Relaxed structures: AgC2N3

Hydrostatic pressure was applied to AgC2N3. The atoms and the lattice relaxed at each pressure.

AgC2N3 (Pnma), relaxed in HSE06 (VASP) (doubtful: it relaxed to a cell whose proportions differ from the given one's by over 8%):
{"group": "Pnma", "cell": {"a": 16.336, "b": 4.095, "c": 6.477}, "sites": [["Ag", "4c", 0.088, 0.25, 0.139], ["C", "4c", 0.0861, 0.75, 0.6349], ["C", "4c", 0.2211, 0.75, 0.5331], ["N", "4c", 0.0289, 0.75, 0.7424], ["N", "4c", 0.1435, 0.75, 0.5001], ["N", "4c", 0.2078, 0.25, 0.0413]]}

AgC2N3 (Pnma), at 2 GPa, relaxed in r2SCAN (VASP):
{"group": "Pnma", "cell": {"a": 16.024, "b": 3.327, "c": 5.954}, "sites": [["Ag", "4c", 0.0821, 0.25, 0.101], ["C", "4c", 0.0889, 0.75, 0.6078], ["C", "4c", 0.2246, 0.75, 0.4767], ["N", "4c", 0.0318, 0.75, 0.7304], ["N", "4c", 0.1448, 0.75, 0.4539], ["N", "4c", 0.2025, 0.25, 0.965]]}

AgC2N3 (Pnma), at 2 GPa, relaxed in PBEsol (Quantum ESPRESSO):
{"group": "Pnma", "cell": {"a": 15.749, "b": 3.301, "c": 6.093}, "sites": [["Ag", "4c", 0.0758, 0.25, 0.1], ["C", "4c", 0.0909, 0.75, 0.6007], ["C", "4c", 0.23, 0.75, 0.476], ["N", "4c", 0.032, 0.75, 0.7186], ["N", "4c", 0.1489, 0.75, 0.4532], ["N", "4c", 0.1953, 0.25, 0.9691]]}

AgC2N3 (Pnma), at 2 GPa, relaxed in HSE06 (VASP):
{"group": "Pnma", "cell": {"a": 16.174, "b": 3.518, "c": 6.055}, "sites": [["Ag", "4c", 0.0858, 0.25, 0.1133], ["C", "4c", 0.087, 0.75, 0.6199], ["C", "4c", 0.2216, 0.75, 0.4957], ["N", "4c", 0.031, 0.75, 0.7407], ["N", "4c", 0.1427, 0.75, 0.4696], ["N", "4c", 0.2065, 0.25, 0.9931]]}

AgC2N3 (Pnma), at 4 GPa, relaxed in r2SCAN (VASP):
{"group": "Pnma", "cell": {"a": 16.008, "b": 3.234, "c": 5.791}, "sites": [["Ag", "4c", 0.0829, 0.25, 0.0955], ["C", "4c", 0.0886, 0.75, 0.6032], ["C", "4c", 0.2242, 0.75, 0.4652], ["N", "4c", 0.0316, 0.75, 0.7295], ["N", "4c", 0.1442, 0.75, 0.4444], ["N", "4c", 0.203, 0.25, 0.9482]]}

AgC2N3 (Pnma), at 4 GPa, relaxed in PBEsol (Quantum ESPRESSO):
{"group": "Pnma", "cell": {"a": 15.769, "b": 3.194, "c": 5.884}, "sites": [["Ag", "4c", 0.0775, 0.25, 0.0953], ["C", "4c", 0.0903, 0.75, 0.5969], ["C", "4c", 0.229, 0.75, 0.4656], ["N", "4c", 0.0313, 0.75, 0.7183], ["N", "4c", 0.148, 0.75, 0.4439], ["N", "4c", 0.1966, 0.25, 0.9539]]}

AgC2N3 (Pnma), at 4 GPa, relaxed in HSE06 (VASP):
{"group": "Pnma", "cell": {"a": 16.081, "b": 3.355, "c": 5.848}, "sites": [["Ag", "4c", 0.085, 0.25, 0.1013], ["C", "4c", 0.0875, 0.75, 0.6097], ["C", "4c", 0.222, 0.75, 0.4742], ["N", "4c", 0.0316, 0.75, 0.7362], ["N", "4c", 0.1425, 0.75, 0.452], ["N", "4c", 0.2058, 0.25, 0.9646]]}

AgC2N3 (Pnma), at 6 GPa, relaxed in r2SCAN (VASP):
{"group": "Pnma", "cell": {"a": 15.964, "b": 3.168, "c": 5.671}, "sites": [["Ag", "4c", 0.0828, 0.25, 0.0902], ["C", "4c", 0.0889, 0.75, 0.5976], ["C", "4c", 0.2243, 0.75, 0.4535], ["N", "4c", 0.0319, 0.75, 0.727], ["N", "4c", 0.1441, 0.75, 0.4345], ["N", "4c", 0.2028, 0.25, 0.9322]]}

AgC2N3 (Pnma), at 6 GPa, relaxed in PBEsol (Quantum ESPRESSO):
{"group": "Pnma", "cell": {"a": 15.768, "b": 3.125, "c": 5.737}, "sites": [["Ag", "4c", 0.0786, 0.25, 0.0915], ["C", "4c", 0.0899, 0.75, 0.5936], ["C", "4c", 0.2284, 0.75, 0.4565], ["N", "4c", 0.031, 0.75, 0.7181], ["N", "4c", 0.1473, 0.75, 0.4361], ["N", "4c", 0.1973, 0.25, 0.9402]]}

AgC2N3 (Pnma), at 6 GPa, relaxed in HSE06 (VASP):
{"group": "Pnma", "cell": {"a": 16.03, "b": 3.26, "c": 5.707}, "sites": [["Ag", "4c", 0.0846, 0.25, 0.0939], ["C", "4c", 0.0878, 0.75, 0.6027], ["C", "4c", 0.2223, 0.75, 0.4599], ["N", "4c", 0.032, 0.75, 0.733], ["N", "4c", 0.1425, 0.75, 0.4401], ["N", "4c", 0.2054, 0.25, 0.9453]]}

AgC2N3 (Pnma), at 8 GPa, relaxed in r2SCAN (VASP):
{"group": "Pnma", "cell": {"a": 15.942, "b": 3.115, "c": 5.579}, "sites": [["Ag", "4c", 0.0829, 0.25, 0.0866], ["C", "4c", 0.089, 0.75, 0.5939], ["C", "4c", 0.2244, 0.75, 0.4454], ["N", "4c", 0.032, 0.75, 0.7254], ["N", "4c", 0.1441, 0.75, 0.4278], ["N", "4c", 0.2028, 0.25, 0.92]]}

AgC2N3 (Pnma), at 8 GPa, relaxed in PBEsol (Quantum ESPRESSO):
{"group": "Pnma", "cell": {"a": 15.764, "b": 3.074, "c": 5.62}, "sites": [["Ag", "4c", 0.0794, 0.25, 0.0883], ["C", "4c", 0.0897, 0.75, 0.5905], ["C", "4c", 0.2279, 0.75, 0.4485], ["N", "4c", 0.0309, 0.75, 0.718], ["N", "4c", 0.1468, 0.75, 0.4293], ["N", "4c", 0.1979, 0.25, 0.9277]]}

AgC2N3 (Pnma), at 8 GPa, relaxed in HSE06 (VASP):
{"group": "Pnma", "cell": {"a": 15.978, "b": 3.192, "c": 5.6}, "sites": [["Ag", "4c", 0.0842, 0.25, 0.0876], ["C", "4c", 0.0882, 0.75, 0.5966], ["C", "4c", 0.2226, 0.75, 0.4471], ["N", "4c", 0.0324, 0.75, 0.7298], ["N", "4c", 0.1425, 0.75, 0.4298], ["N", "4c", 0.205, 0.25, 0.9274]]}
